Computed properties of NaLi2F3 (Immm)

The starting structure is that of LiF (Fm-3m), with 1/3 of the Li replaced by Na in one ordered arrangement.

Method
PBEsol: plane-wave DFT (our DFT code), gave the structure
G0W0@PBE: many-body GW (VASP), at the PBEsol geometry
SevenNet-l3i5: machine-learned potential, relaxed for itself
r2SCAN: meta-GGA DFT (GPAW), at the PBEsol geometry

The G0W0@PBE gap is rough, as its k-mesh is coarse.

Properties
Band gap (eV): PBEsol gives 7.47, G0W0@PBE gives 11.85, r2SCAN gives 8.50
Formation energy (eV/atom): PBEsol gives −2.829, SevenNet-l3i5 gives −2.862
Volume per atom (Å³): PBEsol gives 9.62, SevenNet-l3i5 gives 10.10
Bulk modulus (GPa): PBEsol gives 60, SevenNet-l3i5 gives 54
Harmonic-mean electron mass (m_e): PBEsol gives 0.714
Harmonic-mean hole mass (m_e): PBEsol gives 2.15
Mean electronic permittivity: PBEsol gives 2.01
Shear modulus (GPa): PBEsol gives 36, SevenNet-l3i5 gives 32
Highest TO phonon at Γ (cm⁻¹): PBEsol gives 430, SevenNet-l3i5 gives 420

In PBEsol the gap is direct; the valence edge is mainly F p; the conduction edge is mainly Li s, Na s and F s.

Stability
At 0 K, PBEsol finds it unstable, with imaginary vibration at the zone centre (down to 79i cm⁻¹).

Structure
The crystal is orthorhombic, Immm (No. 71), with a = 2.946 Å, b = 4.355 Å, c = 8.995 Å. Its sites are Li 4i (0, 0, 0.329); F 4j (1/2, 0, 0.186), 2d (0, 1/2, 0); Na 2a (0, 0, 0). Na has 6 F at 2.18 to 2.23 Å; Li has 6 F at 1.95 to 2.18 Å.

Computing times, on virtual CPUs of a shared Intel Xeon (Granite Rapids) server
Method | k-points | One run
PBEsol (our DFT code) | 8×8×8 | not given
r2SCAN (GPAW) | 8×8×8 | 3.3 min on 4 CPUs
HSE06@PBE (GPAW) | 5×5×5 | 6.5 min on 2 CPUs
G0W0@PBE (VASP) | 4×4×4 | not given
SevenNet-l3i5 | n/a | under 1 s on 1 CPU
One run is the wall time to compute the 6-atom cell from scratch, at fixed geometry with those k-points, plus any analysis of its bands, orbitals and charges, which differs between methods.